Relaxed structures: In2Ga2N3Sb

Hydrostatic pressure was applied to In2Ga2N3Sb. The atoms and the lattice relaxed at each pressure.

In2Ga2N3Sb (R3m), relaxed in r2SCAN+SOC (our DFT code):
{"group": "R3m", "cell": {"a": 3.587, "c": 37.145}, "sites": [["Ga", "3a", 0, 0, 0.0165], ["Ga", "3a", 0, 0, 0.2357], ["In", "3a", 0, 0, 0.4973], ["In", "3a", 0, 0, 0.7538], ["N", "3a", 0, 0, 0.0677], ["N", "3a", 0, 0, 0.557], ["N", "3a", 0, 0, 0.8119], ["Sb", "3a", 0, 0, 0.3101]]}

In2Ga2N3Sb (R3m), relaxed in HSE12 (our DFT code):
{"group": "R3m", "cell": {"a": 3.562, "c": 37.202}, "sites": [["Ga", "3a", 0, 0, 0.7647], ["Ga", "3a", 0, 0, 0.983], ["In", "3a", 0, 0, 0.2459], ["In", "3a", 0, 0, 0.5027], ["N", "3a", 0, 0, 0.1882], ["N", "3a", 0, 0, 0.4434], ["N", "3a", 0, 0, 0.9321], ["Sb", "3a", 0, 0, 0.6901]]}

In2Ga2N3Sb (R3m), relaxed in LDA (CP2K):
{"group": "R3m", "cell": {"a": 3.543, "c": 37.12}, "sites": [["Ga", "3a", 0, 0, 0.7647], ["Ga", "3a", 0, 0, 0.9832], ["In", "3a", 0, 0, 0.2458], ["In", "3a", 0, 0, 0.5024], ["N", "3a", 0, 0, 0.1881], ["N", "3a", 0, 0, 0.443], ["N", "3a", 0, 0, 0.9322], ["Sb", "3a", 0, 0, 0.6906]]}

In2Ga2N3Sb (R3m), at 4 GPa, relaxed in r2SCAN (our DFT code):
{"group": "R3m", "cell": {"a": 3.329, "c": 41.976}, "sites": [["Ga", "3a", 0, 0, 0.0283], ["Ga", "3a", 0, 0, 0.2313], ["In", "3a", 0, 0, 0.4985], ["In", "3a", 0, 0, 0.7611], ["N", "3a", 0, 0, 0.0744], ["N", "3a", 0, 0, 0.5498], ["N", "3a", 0, 0, 0.8116], ["Sb", "3a", 0, 0, 0.295]]}

In2Ga2N3Sb (R3m), at 4 GPa, relaxed in PBEsol (our DFT code):
{"group": "R3m", "cell": {"a": 3.316, "c": 41.493}, "sites": [["Ga", "3a", 0, 0, 0.7681], ["Ga", "3a", 0, 0, 0.9732], ["In", "3a", 0, 0, 0.2395], ["In", "3a", 0, 0, 0.5014], ["N", "3a", 0, 0, 0.1885], ["N", "3a", 0, 0, 0.4494], ["N", "3a", 0, 0, 0.9265], ["Sb", "3a", 0, 0, 0.7034]]}

In2Ga2N3Sb (R3m), at 4 GPa, relaxed in SOGGA11 (VASP):
{"group": "R3m", "cell": {"a": 3.318, "c": 41.791}, "sites": [["Ga", "3a", 0, 0, 0.0268], ["Ga", "3a", 0, 0, 0.2318], ["In", "3a", 0, 0, 0.4987], ["In", "3a", 0, 0, 0.7605], ["N", "3a", 0, 0, 0.0732], ["N", "3a", 0, 0, 0.5506], ["N", "3a", 0, 0, 0.8113], ["Sb", "3a", 0, 0, 0.297]]}

In2Ga2N3Sb (R3m), at 4 GPa, relaxed in r2SCAN+SOC (our DFT code):
{"group": "R3m", "cell": {"a": 3.329, "c": 41.961}, "sites": [["Ga", "3a", 0, 0, 0.0283], ["Ga", "3a", 0, 0, 0.2312], ["In", "3a", 0, 0, 0.4985], ["In", "3a", 0, 0, 0.7611], ["N", "3a", 0, 0, 0.0744], ["N", "3a", 0, 0, 0.5498], ["N", "3a", 0, 0, 0.8116], ["Sb", "3a", 0, 0, 0.295]]}

In2Ga2N3Sb (R3m), at 4 GPa, relaxed in HSE06 (our DFT code):
{"group": "R3m", "cell": {"a": 3.326, "c": 41.889}, "sites": [["Ga", "3a", 0, 0, 0.7689], ["Ga", "3a", 0, 0, 0.9716], ["In", "3a", 0, 0, 0.2388], ["In", "3a", 0, 0, 0.5017], ["N", "3a", 0, 0, 0.1883], ["N", "3a", 0, 0, 0.4504], ["N", "3a", 0, 0, 0.9253], ["Sb", "3a", 0, 0, 0.705]]}

In2Ga2N3Sb (R3m), at 4 GPa, relaxed in HSE12 (our DFT code):
{"group": "R3m", "cell": {"a": 3.32, "c": 41.848}, "sites": [["Ga", "3a", 0, 0, 0.769], ["Ga", "3a", 0, 0, 0.9714], ["In", "3a", 0, 0, 0.2387], ["In", "3a", 0, 0, 0.5017], ["N", "3a", 0, 0, 0.1883], ["N", "3a", 0, 0, 0.4505], ["N", "3a", 0, 0, 0.9251], ["Sb", "3a", 0, 0, 0.7052]]}

In2Ga2N3Sb (R3m), at 4 GPa, relaxed in LDA (CP2K):
{"group": "R3m", "cell": {"a": 3.305, "c": 41.36}, "sites": [["Ga", "3a", 0, 0, 0.0269], ["Ga", "3a", 0, 0, 0.2319], ["In", "3a", 0, 0, 0.4987], ["In", "3a", 0, 0, 0.7606], ["N", "3a", 0, 0, 0.0736], ["N", "3a", 0, 0, 0.5505], ["N", "3a", 0, 0, 0.8116], ["Sb", "3a", 0, 0, 0.2962]]}

In2Ga2N3Sb (R3m), at 8 GPa, relaxed in r2SCAN (our DFT code):
{"group": "R3m", "cell": {"a": 3.289, "c": 41.334}, "sites": [["Ga", "3a", 0, 0, 0.0268], ["Ga", "3a", 0, 0, 0.2322], ["In", "3a", 0, 0, 0.4989], ["In", "3a", 0, 0, 0.7605], ["N", "3a", 0, 0, 0.0732], ["N", "3a", 0, 0, 0.5507], ["N", "3a", 0, 0, 0.8114], ["Sb", "3a", 0, 0, 0.2964]]}

In2Ga2N3Sb (R3m), at 8 GPa, relaxed in PBEsol (our DFT code):
{"group": "R3m", "cell": {"a": 3.275, "c": 41.031}, "sites": [["Ga", "3a", 0, 0, 0.7673], ["Ga", "3a", 0, 0, 0.9742], ["In", "3a", 0, 0, 0.2398], ["In", "3a", 0, 0, 0.501], ["N", "3a", 0, 0, 0.1887], ["N", "3a", 0, 0, 0.4489], ["N", "3a", 0, 0, 0.9274], ["Sb", "3a", 0, 0, 0.7027]]}

In2Ga2N3Sb (R3m), at 8 GPa, relaxed in SOGGA11 (VASP):
{"group": "R3m", "cell": {"a": 3.279, "c": 41.392}, "sites": [["Ga", "3a", 0, 0, 0.7676], ["Ga", "3a", 0, 0, 0.9736], ["In", "3a", 0, 0, 0.2397], ["In", "3a", 0, 0, 0.501], ["N", "3a", 0, 0, 0.1889], ["N", "3a", 0, 0, 0.4492], ["N", "3a", 0, 0, 0.9274], ["Sb", "3a", 0, 0, 0.7026]]}

In2Ga2N3Sb (R3m), at 8 GPa, relaxed in r2SCAN+SOC (our DFT code):
{"group": "R3m", "cell": {"a": 3.289, "c": 41.322}, "sites": [["Ga", "3a", 0, 0, 0.0268], ["Ga", "3a", 0, 0, 0.2322], ["In", "3a", 0, 0, 0.4988], ["In", "3a", 0, 0, 0.7605], ["N", "3a", 0, 0, 0.0732], ["N", "3a", 0, 0, 0.5507], ["N", "3a", 0, 0, 0.8114], ["Sb", "3a", 0, 0, 0.2964]]}

In2Ga2N3Sb (R3m), at 8 GPa, relaxed in HSE06 (our DFT code):
{"group": "R3m", "cell": {"a": 3.285, "c": 41.378}, "sites": [["Ga", "3a", 0, 0, 0.0273], ["Ga", "3a", 0, 0, 0.2319], ["In", "3a", 0, 0, 0.4987], ["In", "3a", 0, 0, 0.7608], ["N", "3a", 0, 0, 0.0738], ["N", "3a", 0, 0, 0.5502], ["N", "3a", 0, 0, 0.8115], ["Sb", "3a", 0, 0, 0.2959]]}

In2Ga2N3Sb (R3m), at 8 GPa, relaxed in HSE12 (our DFT code):
{"group": "R3m", "cell": {"a": 3.28, "c": 41.338}, "sites": [["Ga", "3a", 0, 0, 0.0275], ["Ga", "3a", 0, 0, 0.2318], ["In", "3a", 0, 0, 0.4986], ["In", "3a", 0, 0, 0.7608], ["N", "3a", 0, 0, 0.0739], ["N", "3a", 0, 0, 0.5501], ["N", "3a", 0, 0, 0.8115], ["Sb", "3a", 0, 0, 0.2958]]}

In2Ga2N3Sb (R3m), at 8 GPa, relaxed in LDA (CP2K):
{"group": "R3m", "cell": {"a": 3.266, "c": 40.878}, "sites": [["Ga", "3a", 0, 0, 0.7673], ["Ga", "3a", 0, 0, 0.9742], ["In", "3a", 0, 0, 0.2397], ["In", "3a", 0, 0, 0.5009], ["N", "3a", 0, 0, 0.1886], ["N", "3a", 0, 0, 0.4489], ["N", "3a", 0, 0, 0.9274], ["Sb", "3a", 0, 0, 0.703]]}

In2Ga2N3Sb (R3m), at 16 GPa, relaxed in PBEsol (our DFT code):
{"group": "R3m", "cell": {"a": 3.227, "c": 39.752}, "sites": [["Ga", "3a", 0, 0, 0.023], ["Ga", "3a", 0, 0, 0.2344], ["In", "3a", 0, 0, 0.4997], ["In", "3a", 0, 0, 0.759], ["N", "3a", 0, 0, 0.0703], ["N", "3a", 0, 0, 0.5529], ["N", "3a", 0, 0, 0.811], ["Sb", "3a", 0, 0, 0.2998]]}

In2Ga2N3Sb (R3m), at 16 GPa, relaxed in SOGGA11 (VASP):
{"group": "R3m", "cell": {"a": 3.211, "c": 40.746}, "sites": [["Ga", "3a", 0, 0, 0.025], ["Ga", "3a", 0, 0, 0.2334], ["In", "3a", 0, 0, 0.4997], ["In", "3a", 0, 0, 0.7601], ["N", "3a", 0, 0, 0.0713], ["N", "3a", 0, 0, 0.5516], ["N", "3a", 0, 0, 0.8109], ["Sb", "3a", 0, 0, 0.298]]}

In2Ga2N3Sb (R3m), at 16 GPa, relaxed in r2SCAN+SOC (our DFT code):
{"group": "R3m", "cell": {"a": 3.221, "c": 40.556}, "sites": [["Ga", "3a", 0, 0, 0.0251], ["Ga", "3a", 0, 0, 0.2335], ["In", "3a", 0, 0, 0.4995], ["In", "3a", 0, 0, 0.76], ["N", "3a", 0, 0, 0.0716], ["N", "3a", 0, 0, 0.5516], ["N", "3a", 0, 0, 0.811], ["Sb", "3a", 0, 0, 0.2977]]}

In2Ga2N3Sb (R3m), at 16 GPa, relaxed in HSE06 (our DFT code):
{"group": "R3m", "cell": {"a": 3.215, "c": 40.726}, "sites": [["Ga", "3a", 0, 0, 0.7671], ["Ga", "3a", 0, 0, 0.974], ["In", "3a", 0, 0, 0.2396], ["In", "3a", 0, 0, 0.5007], ["N", "3a", 0, 0, 0.1889], ["N", "3a", 0, 0, 0.4491], ["N", "3a", 0, 0, 0.9276], ["Sb", "3a", 0, 0, 0.7031]]}

In2Ga2N3Sb (R3m), at 16 GPa, relaxed in HSE12 (our DFT code):
{"group": "R3m", "cell": {"a": 3.211, "c": 40.684}, "sites": [["Ga", "3a", 0, 0, 0.7672], ["Ga", "3a", 0, 0, 0.9738], ["In", "3a", 0, 0, 0.2396], ["In", "3a", 0, 0, 0.5008], ["N", "3a", 0, 0, 0.1888], ["N", "3a", 0, 0, 0.4492], ["N", "3a", 0, 0, 0.9274], ["Sb", "3a", 0, 0, 0.7033]]}

In2Ga2N3Sb (R3m), at 16 GPa, relaxed in LDA (CP2K):
{"group": "R3m", "cell": {"a": 3.221, "c": 39.583}, "sites": [["Ga", "3a", 0, 0, 0.7655], ["Ga", "3a", 0, 0, 0.9772], ["In", "3a", 0, 0, 0.241], ["In", "3a", 0, 0, 0.5003], ["N", "3a", 0, 0, 0.1889], ["N", "3a", 0, 0, 0.4471], ["N", "3a", 0, 0, 0.9297], ["Sb", "3a", 0, 0, 0.7004]]}
